Relaxed structures: MgLaScO4

In MgLaScO4, every Mg atom was replaced by Ca, Zn or Cd. Each began in the structure of MgLaScO4, and the atoms and the lattice relaxed within its symmetry.

CaLaScO4 (I4mm), unstable to distortion according to a learned potential, relaxed in PBEsol (VASP):
{"group": "I4mm", "cell": {"a": 4.153, "c": 11.684}, "sites": [["Ca", "2a", 0, 0, 0.9919], ["La", "2a", 0, 0, 0.3519], ["O", "2a", 0, 0, 0.1865], ["O", "2a", 0, 0, 0.7916], ["O", "4b", 0, 0.5, 0.0275], ["Sc", "2a", 0, 0, 0.6231]]}
